Relaxed structures: Hf2ZrS2Se4

Biaxial strain was applied to Hf2ZrS2Se4 in the (001) plane. Positive strain is tensile. Indices refer to the conventional cell of the ordered crystal (C2/m). The atoms and the rest of the lattice relaxed, so that the only stress is the imposed one.

Hf2ZrS2Se4 (C2/m), relaxed in r2SCAN+D3(BJ) (our DFT code):
{"group": "C2/m", "cell": {"a": 13.873, "b": 3.723, "c": 8.847, "beta": 105.6}, "sites": [["Hf", "4i", 0.1684, 0.5, 0.339], ["S", "4i", 0.1456, 0, 0.5218], ["Se", "4i", 0.0278, 0.5, 0.7971], ["Se", "4i", 0.1977, 0, 0.1391], ["Zr", "2a", 0, 0, 0]]}

Hf2ZrS2Se4 (C2/m), relaxed in HSE06+D3(BJ) (our DFT code):
{"group": "C2/m", "cell": {"a": 13.44, "b": 3.675, "c": 8.636, "beta": 104.31}, "sites": [["Hf", "4i", 0.1675, 0.5, 0.3392], ["S", "4i", 0.1421, 0, 0.5265], ["Se", "4i", 0.0323, 0.5, 0.7944], ["Se", "4i", 0.2008, 0, 0.1354], ["Zr", "2a", 0, 0, 0]]}

Hf2ZrS2Se4 (C2/m), relaxed in rev-vdW-DF2 (CP2K):
{"group": "C2/m", "cell": {"a": 13.857, "b": 3.716, "c": 8.829, "beta": 105.66}, "sites": [["Hf", "4i", 0.1685, 0.5, 0.3394], ["S", "4i", 0.1448, 0, 0.5226], ["Se", "4i", 0.0293, 0.5, 0.7947], ["Se", "4i", 0.1995, 0, 0.138], ["Zr", "2a", 0, 0, 0]]}

Hf2ZrS2Se4 (C2/m), -1% biaxial strain in the (001) plane, relaxed in r2SCAN+D3(BJ) (our DFT code):
{"group": "C2/m", "cell": {"a": 13.734, "b": 3.686, "c": 8.907, "beta": 105.51}, "sites": [["Hf", "4i", 0.1684, 0.5, 0.339], ["S", "4i", 0.144, 0, 0.521], ["Se", "4i", 0.0294, 0.5, 0.7983], ["Se", "4i", 0.1993, 0, 0.1404], ["Zr", "2a", 0, 0, 0]]}

Hf2ZrS2Se4 (C2/m), -1% biaxial strain in the (001) plane, relaxed in rVV10 (our DFT code):
{"group": "C2/m", "cell": {"a": 13.755, "b": 3.726, "c": 8.95, "beta": 104.88}, "sites": [["Hf", "4i", 0.1677, 0.5, 0.3396], ["S", "4i", 0.143, 0, 0.5226], ["Se", "4i", 0.0315, 0.5, 0.7968], ["Se", "4i", 0.2007, 0, 0.1387], ["Zr", "2a", 0, 0, 0]]}

Hf2ZrS2Se4 (C2/m), -1% biaxial strain in the (001) plane, relaxed in HSE06+D3(BJ) (our DFT code):
{"group": "C2/m", "cell": {"a": 13.305, "b": 3.639, "c": 8.693, "beta": 104.21}, "sites": [["Hf", "4i", 0.1675, 0.5, 0.3392], ["S", "4i", 0.1404, 0, 0.5257], ["Se", "4i", 0.0338, 0.5, 0.7955], ["Se", "4i", 0.2023, 0, 0.1366], ["Zr", "2a", 0, 0, 0]]}

Hf2ZrS2Se4 (C2/m), -1% biaxial strain in the (001) plane, relaxed in rev-vdW-DF2 (CP2K):
{"group": "C2/m", "cell": {"a": 13.723, "b": 3.679, "c": 8.882, "beta": 105.54}, "sites": [["Hf", "4i", 0.1682, 0.5, 0.3396], ["S", "4i", 0.1433, 0, 0.5222], ["Se", "4i", 0.0309, 0.5, 0.7957], ["Se", "4i", 0.2009, 0, 0.1392], ["Zr", "2a", 0, 0, 0]]}

Hf2ZrS2Se4 (C2/m), -2% biaxial strain in the (001) plane, relaxed in r2SCAN+D3(BJ) (our DFT code):
{"group": "C2/m", "cell": {"a": 13.596, "b": 3.649, "c": 8.959, "beta": 105.38}, "sites": [["Hf", "4i", 0.1683, 0.5, 0.3391], ["S", "4i", 0.1425, 0, 0.5204], ["Se", "4i", 0.0309, 0.5, 0.7992], ["Se", "4i", 0.2008, 0, 0.1414], ["Zr", "2a", 0, 0, 0]]}

Hf2ZrS2Se4 (C2/m), -2% biaxial strain in the (001) plane, relaxed in rVV10 (our DFT code):
{"group": "C2/m", "cell": {"a": 13.616, "b": 3.688, "c": 9.012, "beta": 104.79}, "sites": [["Hf", "4i", 0.1677, 0.5, 0.3396], ["S", "4i", 0.1414, 0, 0.5218], ["Se", "4i", 0.033, 0.5, 0.7979], ["Se", "4i", 0.2022, 0, 0.1401], ["Zr", "2a", 0, 0, 0]]}

Hf2ZrS2Se4 (C2/m), -2% biaxial strain in the (001) plane, relaxed in HSE06+D3(BJ) (our DFT code):
{"group": "C2/m", "cell": {"a": 13.17, "b": 3.602, "c": 8.743, "beta": 104.06}, "sites": [["Hf", "4i", 0.1675, 0.5, 0.3392], ["S", "4i", 0.1389, 0, 0.5252], ["Se", "4i", 0.0352, 0.5, 0.7963], ["Se", "4i", 0.2037, 0, 0.1375], ["Zr", "2a", 0, 0, 0]]}

Hf2ZrS2Se4 (C2/m), -2% biaxial strain in the (001) plane, relaxed in rev-vdW-DF2 (CP2K):
{"group": "C2/m", "cell": {"a": 13.584, "b": 3.642, "c": 8.937, "beta": 105.42}, "sites": [["Hf", "4i", 0.1683, 0.5, 0.3396], ["S", "4i", 0.1417, 0, 0.5215], ["Se", "4i", 0.0324, 0.5, 0.7967], ["Se", "4i", 0.2024, 0, 0.1403], ["Zr", "2a", 0, 0, 0]]}

Hf2ZrS2Se4 (C2/m), -3% biaxial strain in the (001) plane, relaxed in r2SCAN+D3(BJ) (our DFT code):
{"group": "C2/m", "cell": {"a": 13.457, "b": 3.612, "c": 9.006, "beta": 105.22}, "sites": [["Hf", "4i", 0.1682, 0.5, 0.3392], ["S", "4i", 0.1409, 0, 0.52], ["Se", "4i", 0.0324, 0.5, 0.8], ["Se", "4i", 0.2022, 0, 0.1423], ["Zr", "2a", 0, 0, 0]]}

Hf2ZrS2Se4 (C2/m), -3% biaxial strain in the (001) plane, relaxed in rVV10 (our DFT code):
{"group": "C2/m", "cell": {"a": 13.477, "b": 3.65, "c": 9.071, "beta": 104.67}, "sites": [["Hf", "4i", 0.1676, 0.5, 0.3397], ["S", "4i", 0.1398, 0, 0.5212], ["Se", "4i", 0.0344, 0.5, 0.7989], ["Se", "4i", 0.2036, 0, 0.1412], ["Zr", "2a", 0, 0, 0]]}

Hf2ZrS2Se4 (C2/m), -3% biaxial strain in the (001) plane, relaxed in HSE06+D3(BJ) (our DFT code):
{"group": "C2/m", "cell": {"a": 13.036, "b": 3.565, "c": 8.787, "beta": 103.87}, "sites": [["Hf", "4i", 0.1675, 0.5, 0.3393], ["S", "4i", 0.1374, 0, 0.5249], ["Se", "4i", 0.0365, 0.5, 0.7969], ["Se", "4i", 0.2051, 0, 0.1383], ["Zr", "2a", 0, 0, 0]]}

Hf2ZrS2Se4 (C2/m), -3% biaxial strain in the (001) plane, relaxed in rev-vdW-DF2 (CP2K):
{"group": "C2/m", "cell": {"a": 13.446, "b": 3.605, "c": 8.987, "beta": 105.27}, "sites": [["Hf", "4i", 0.1682, 0.5, 0.3396], ["S", "4i", 0.1402, 0, 0.521], ["Se", "4i", 0.0339, 0.5, 0.7975], ["Se", "4i", 0.2039, 0, 0.1412], ["Zr", "2a", 0, 0, 0]]}

Hf2ZrS2Se4 (C2/m), -3% biaxial strain in the (001) plane, other dimensions held, relaxed in r2SCAN+D3(BJ) (our DFT code):
{"group": "C2/m", "cell": {"a": 13.457, "b": 3.612, "c": 8.829, "beta": 105.16}, "sites": [["Hf", "4i", 0.1679, 0.5, 0.3393], ["S", "4i", 0.1411, 0, 0.5234], ["Se", "4i", 0.0325, 0.5, 0.7966], ["Se", "4i", 0.2019, 0, 0.1392], ["Zr", "2a", 0, 0, 0]]}

Hf2ZrS2Se4 (C2/m), -3% biaxial strain in the (001) plane, other dimensions held, relaxed in rVV10 (our DFT code):
{"group": "C2/m", "cell": {"a": 13.477, "b": 3.65, "c": 8.866, "beta": 104.52}, "sites": [["Hf", "4i", 0.1672, 0.5, 0.3398], ["S", "4i", 0.1401, 0, 0.5253], ["Se", "4i", 0.0346, 0.5, 0.795], ["Se", "4i", 0.2032, 0, 0.1376], ["Zr", "2a", 0, 0, 0]]}

Hf2ZrS2Se4 (C2/m), -3% biaxial strain in the (001) plane, other dimensions held, relaxed in HSE06+D3(BJ) (our DFT code):
{"group": "C2/m", "cell": {"a": 13.036, "b": 3.565, "c": 8.622, "beta": 103.9}, "sites": [["Hf", "4i", 0.1672, 0.5, 0.3394], ["S", "4i", 0.1375, 0, 0.528], ["Se", "4i", 0.0367, 0.5, 0.794], ["Se", "4i", 0.2049, 0, 0.1355], ["Zr", "2a", 0, 0, 0]]}

Hf2ZrS2Se4 (C2/m), -3% biaxial strain in the (001) plane, other dimensions held, relaxed in rev-vdW-DF2 (CP2K):
{"group": "C2/m", "cell": {"a": 13.446, "b": 3.605, "c": 8.81, "beta": 105.25}, "sites": [["Hf", "4i", 0.1679, 0.5, 0.3397], ["S", "4i", 0.1403, 0, 0.5244], ["Se", "4i", 0.034, 0.5, 0.7942], ["Se", "4i", 0.2036, 0, 0.1381], ["Zr", "2a", 0, 0, 0]]}
